Relaxed structures: Cu3Al4

Films of Cu3Al4 with (11-20) faces were cut to different thicknesses. Each has the bulk's composition, and bare surfaces. Indices refer to the conventional cell of the ordered crystal (R-3m). On the cubic axes of the simpler crystal in which Al and Cu aren't told apart, (11-20) is of the type {110}. The in-plane lattice was held at the bulk's, and all atoms relaxed.

Cu3Al4 (R-3m), relaxed in r2SCAN+D3(BJ):
{"group": "R-3m", "cell": {"a": 2.76, "c": 42.778}, "sites": [["Al", "6c", 0, 0, 0.2137], ["Al", "6c", 0, 0, 0.3598], ["Cu", "3b", 0, 0, 0.5], ["Cu", "6c", 0, 0, 0.0726]]}

The (11-20) surface of Cu3Al4 (R-3m), 4.2 Å film, relaxed in r2SCAN:
21
Lattice="14.4165 0.0127 0 -0.5417 4.7909 0 0 0 15.7906" pbc="T T F"
Al 13.216 0.637 6.49
Al 5.028 1.415 6.489
Al 8.847 3.389 6.489
Al 0.659 4.167 6.49
Cu 7.208 0.006 6.631
Cu 11.052 2.031 6.655
Cu 2.822 2.772 6.655
Cu 3.091 0.407 7.895
Al 9.137 1 7.895
Al 0.897 1.738 7.895
Cu 6.937 2.402 7.895
Al 12.978 3.065 7.895
Al 4.738 3.804 7.895
Cu 10.784 4.396 7.895
Cu 11.052 2.031 9.136
Cu 2.822 2.772 9.136
Cu 7.208 0.006 9.159
Al 13.216 0.637 9.301
Al 5.028 1.415 9.302
Al 8.847 3.389 9.302
Al 0.659 4.167 9.301

The (11-20) surface of Cu3Al4 (R-3m), 4.2 Å film, relaxed in PBEsol:
21
Lattice="14.3379 -0.0004 0 -0.5431 4.8035 0 0 0 15.7906" pbc="T T F"
Al 13.126 0.652 6.486
Al 5.007 1.396 6.476
Al 8.788 3.407 6.476
Al 0.669 4.151 6.486
Cu 7.169 0 6.637
Cu 10.986 2.066 6.656
Cu 2.809 2.737 6.656
Cu 3.089 0.376 7.895
Al 9.086 1.015 7.895
Al 0.897 1.707 7.895
Cu 6.897 2.402 7.895
Al 12.897 3.096 7.895
Al 4.709 3.788 7.895
Cu 10.706 4.427 7.895
Cu 10.986 2.066 9.135
Cu 2.809 2.737 9.135
Cu 7.169 0 9.154
Al 13.126 0.652 9.305
Al 5.007 1.396 9.314
Al 8.788 3.407 9.314
Al 0.669 4.151 9.305

The (11-20) surface of Cu3Al4 (R-3m), 4.2 Å film, relaxed in r2SCAN+D3(BJ):
21
Lattice="14.3483 0.0185 0 -0.5372 4.751 0 0 0 15.7906" pbc="T T F"
Al 13.15 0.625 6.479
Al 5.002 1.415 6.48
Al 8.809 3.354 6.48
Al 0.661 4.144 6.479
Cu 7.174 0.009 6.623
Cu 10.997 2 6.648
Cu 2.814 2.77 6.648
Cu 3.076 0.419 7.895
Al 9.089 0.985 7.895
Al 0.897 1.738 7.895
Cu 6.906 2.385 7.895
Al 12.914 3.031 7.895
Al 4.722 3.785 7.895
Cu 10.735 4.35 7.895
Cu 10.997 2 9.143
Cu 2.814 2.77 9.143
Cu 7.174 0.009 9.168
Al 13.15 0.625 9.312
Al 5.002 1.415 9.31
Al 8.809 3.354 9.31
Al 0.661 4.144 9.312

The (11-20) surface of Cu3Al4 (R-3m), 5.6 Å film, relaxed in r2SCAN:
28
Lattice="14.4165 0.0127 0 -0.5417 4.7909 0 0 0 17.1859" pbc="T T F"
Al 13.191 0.674 6.478
Al 0.684 4.13 6.478
Al 5.016 1.347 6.604
Al 8.859 3.456 6.604
Cu 11.072 2.131 6.719
Cu 2.802 2.673 6.719
Cu 7.208 0.006 6.752
Cu 3.084 0.305 7.81
Al 9.151 1.065 7.779
Al 0.916 1.682 7.847
Cu 6.937 2.402 7.825
Al 12.959 3.122 7.847
Al 4.724 3.739 7.779
Cu 10.79 4.499 7.81
Al 13.23 0.726 9.339
Al 0.645 4.077 9.339
Cu 7.208 0.006 9.36
Al 4.994 1.343 9.407
Cu 11.061 2.103 9.376
Cu 2.814 2.7 9.376
Al 8.88 3.46 9.407
Cu 6.937 2.402 10.434
Cu 3.073 0.277 10.467
Cu 10.802 4.526 10.467
Al 9.13 1.061 10.581
Al 4.745 3.743 10.581
Al 0.955 1.734 10.708
Al 12.92 3.07 10.708

The (11-20) surface of Cu3Al4 (R-3m), 5.6 Å film, relaxed in PBEsol:
28
Lattice="14.3379 -0.0004 0 -0.5431 4.8035 0 0 0 17.1859" pbc="T T F"
Al 13.104 0.689 6.449
Al 0.691 4.115 6.449
Al 4.986 1.334 6.588
Al 8.809 3.469 6.588
Cu 11.005 2.145 6.725
Cu 2.79 2.658 6.725
Cu 7.169 0 6.766
Cu 3.07 0.284 7.819
Al 9.099 1.069 7.78
Al 0.915 1.661 7.846
Cu 6.897 2.402 7.82
Al 12.88 3.142 7.846
Al 4.696 3.734 7.78
Cu 10.725 4.519 7.819
Al 13.151 0.74 9.34
Al 0.644 4.063 9.34
Cu 7.169 0 9.365
Al 4.968 1.332 9.406
Cu 10.997 2.117 9.366
Cu 2.798 2.686 9.366
Al 8.827 3.471 9.406
Cu 6.897 2.402 10.42
Cu 3.062 0.256 10.461
Cu 10.733 4.547 10.461
Al 9.081 1.067 10.598
Al 4.714 3.736 10.598
Al 0.962 1.713 10.736
Al 12.832 3.09 10.736

The (11-20) surface of Cu3Al4 (R-3m), 5.6 Å film, relaxed in r2SCAN+D3(BJ):
28
Lattice="14.3483 0.0185 0 -0.5372 4.751 0 0 0 17.1859" pbc="T T F"
Al 13.13 0.671 6.47
Al 0.681 4.099 6.47
Al 4.992 1.343 6.585
Al 8.819 3.426 6.585
Cu 7.174 0.009 6.743
Cu 11.02 2.108 6.711
Cu 2.791 2.662 6.711
Cu 3.069 0.313 7.815
Al 9.108 1.053 7.791
Cu 6.906 2.385 7.828
Al 4.703 3.716 7.791
Cu 10.742 4.457 7.815
Al 0.911 1.676 7.85
Al 12.9 3.094 7.85
Al 13.168 0.718 9.335
Al 0.643 4.051 9.335
Cu 7.174 0.009 9.358
Al 4.971 1.341 9.395
Cu 11.011 2.081 9.371
Cu 2.8 2.688 9.371
Al 8.84 3.429 9.395
Cu 6.906 2.385 10.443
Cu 3.06 0.286 10.475
Cu 10.751 4.483 10.475
Al 9.088 1.051 10.601
Al 4.723 3.719 10.601
Al 0.95 1.723 10.716
Al 12.861 3.046 10.716

The (11-20) surface of Cu3Al4 (R-3m), 7.0 Å film, relaxed in r2SCAN:
35
Lattice="14.4165 0.0127 0 -0.5417 4.7909 0 0 0 18.5812" pbc="T T F"
Al 13.14 0.708 6.444
Al 0.735 4.096 6.444
Al 5.025 1.336 6.494
Al 8.849 3.468 6.494
Cu 7.208 0.006 6.739
Cu 11.041 2.11 6.716
Cu 2.834 2.694 6.716
Cu 3.11 0.313 7.837
Al 9.125 1.07 7.845
Al 0.918 1.673 7.847
Cu 6.937 2.402 7.841
Al 12.957 3.131 7.847
Al 4.749 3.733 7.845
Cu 10.765 4.49 7.837
Cu 7.208 0.006 9.291
Al 13.139 0.746 9.291
Al 5.038 1.339 9.291
Cu 11.029 2.182 9.291
Cu 2.845 2.622 9.291
Al 8.837 3.465 9.291
Al 0.736 4.057 9.291
Cu 3.11 0.313 10.744
Al 9.125 1.07 10.736
Al 0.918 1.673 10.735
Cu 6.937 2.402 10.74
Al 12.957 3.131 10.735
Al 4.749 3.733 10.736
Cu 10.765 4.49 10.744
Cu 7.208 0.006 11.842
Cu 11.041 2.11 11.865
Cu 2.834 2.694 11.865
Al 13.14 0.708 12.137
Al 5.025 1.336 12.088
Al 8.849 3.468 12.088
Al 0.735 4.096 12.137

The (11-20) surface of Cu3Al4 (R-3m), 7.0 Å film, relaxed in PBEsol:
35
Lattice="14.3379 -0.0004 0 -0.5431 4.8035 0 0 0 18.5812" pbc="T T F"
Al 13.045 0.71 6.417
Al 0.75 4.093 6.417
Al 5.005 1.337 6.475
Al 8.79 3.466 6.475
Cu 7.169 0 6.74
Cu 10.968 2.117 6.728
Cu 2.827 2.686 6.728
Cu 3.101 0.309 7.841
Al 9.071 1.064 7.85
Al 0.914 1.659 7.845
Al 12.88 3.144 7.845
Al 4.724 3.739 7.85
Cu 10.693 4.494 7.841
Cu 6.897 2.402 7.856
Cu 7.169 0 9.291
Al 13.048 0.747 9.291
Al 5.013 1.335 9.291
Cu 10.964 2.192 9.291
Cu 2.83 2.611 9.291
Al 8.782 3.468 9.291
Al 0.746 4.056 9.291
Cu 3.101 0.309 10.74
Al 9.071 1.064 10.732
Al 0.914 1.659 10.736
Cu 6.897 2.402 10.725
Al 12.88 3.144 10.736
Al 4.724 3.739 10.732
Cu 10.693 4.494 10.74
Cu 7.169 0 11.841
Cu 10.968 2.117 11.853
Cu 2.827 2.686 11.853
Al 5.005 1.337 12.106
Al 8.79 3.466 12.106
Al 13.045 0.71 12.164
Al 0.75 4.093 12.164

The (11-20) surface of Cu3Al4 (R-3m), 7.0 Å film, relaxed in r2SCAN+D3(BJ):
35
Lattice="14.3483 0.0185 0 -0.5372 4.751 0 0 0 18.5812" pbc="T T F"
Al 13.079 0.702 6.438
Al 0.732 4.067 6.438
Al 5.003 1.331 6.493
Al 8.808 3.439 6.493
Cu 7.174 0.009 6.738
Cu 10.99 2.099 6.713
Cu 2.821 2.671 6.713
Cu 3.093 0.312 7.85
Al 9.084 1.064 7.847
Al 4.727 3.706 7.847
Cu 10.718 4.458 7.85
Al 0.913 1.664 7.852
Cu 6.906 2.385 7.857
Al 12.899 3.106 7.852
Cu 7.174 0.009 9.291
Al 13.088 0.739 9.291
Al 5.011 1.331 9.291
Cu 10.981 2.153 9.291
Cu 2.83 2.617 9.291
Al 8.8 3.438 9.291
Al 0.723 4.03 9.291
Cu 3.093 0.312 10.732
Al 9.084 1.064 10.734
Al 0.913 1.664 10.73
Cu 6.906 2.385 10.724
Al 12.899 3.106 10.73
Al 4.727 3.706 10.734
Cu 10.718 4.458 10.732
Cu 7.174 0.009 11.843
Cu 10.99 2.099 11.868
Cu 2.821 2.671 11.868
Al 13.079 0.702 12.143
Al 5.003 1.331 12.088
Al 8.808 3.439 12.088
Al 0.732 4.067 12.143
